Crystal record: In2AgCu (P-6m2)

In2AgCu was modelled from Co2AgCu (P-6m2; itself made from Ag by substitution) by replacing Co by In.

How was it computed?
PBEsol: plane-wave DFT (VASP), gave the structure
PET-OMat-S: machine-learned potential, relaxed for itself

Computing times, on virtual CPUs of a shared server
Method | k-points | One run
PBEsol (VASP) | 15×15×4 | 64 s on 1 CPU
r2SCAN (VASP) | 15×15×4 | 2.5 min on 2 CPUs
PET-OMat-S | n/a | under 1 s on 1 CPU
One run is the wall time to compute the 4-atom cell from scratch, at fixed geometry with those k-points, plus any analysis of its bands, orbitals and charges, which differs between methods.

A machine-learned potential finds that this structure, once disturbed, distorts and gains at least 16 meV per atom. The plasma energy is the unscreened one, from the bands' slopes on the Fermi surface, which was sampled on a fine grid of its own, and not on the k-mesh. It is not the plasmon's energy, which is shifted by transitions between bands. Among metals that have been measured, Drude fits to optical data mostly come within 10% of such values for simple and noble metals. They are up to about 40% lower for transition metals and their compounds, and lower still for strongly correlated ones. The mean over directions is a root mean square. The product ρλ of resistivity and mean free path follows from the Fermi surface alone, which was sampled on a fine grid of its own, and not on the k-mesh. It assumes one mean free path λ for all electrons, and gives neither ρ nor λ by itself. The smaller it is, the less resistivity a thin film's or wire's surfaces add. As a guide to real films it is rough: among metals that have been measured, fits to resistivity against thickness match it for some, and are larger for most, at times tenfold. The mean over directions is a harmonic one.

Where are the atoms?
data_In2AgCu
_symmetry_space_group_name_H-M 'P-6m2'
_symmetry_Int_Tables_number 187
_cell_length_a 3.146
_cell_length_b 3.146
_cell_length_c 8.706
_cell_angle_alpha 90
_cell_angle_beta 90
_cell_angle_gamma 120
loop_
_atom_site_label
_atom_site_fract_x
_atom_site_fract_y
_atom_site_fract_z
In1 0.6667 0.3333 0.266
Cu1 0.3333 0.6667 0.5
Ag1 0 0 0

What does the calculation predict?
Property | PBEsol | PET-OMat-S
Formation energy (eV/atom) | 0.089 | 0.069
Volume per atom (Å³) | 18.65 | 19.77
Drude plasma energy (mean over directions), in eV | 7.96 | n/a
Resistivity times mean free path, ρλ (mean over directions), in 10⁻¹⁶ Ω m² | 9.28 | n/a

It has no band gap in PBEsol.

What is known of its stability?
At 0 K, PBEsol finds no imaginary vibration at the zone centre, though PET-OMat-S finds almost no stiffness against one strain. In PBEsol it is unstable against its elements.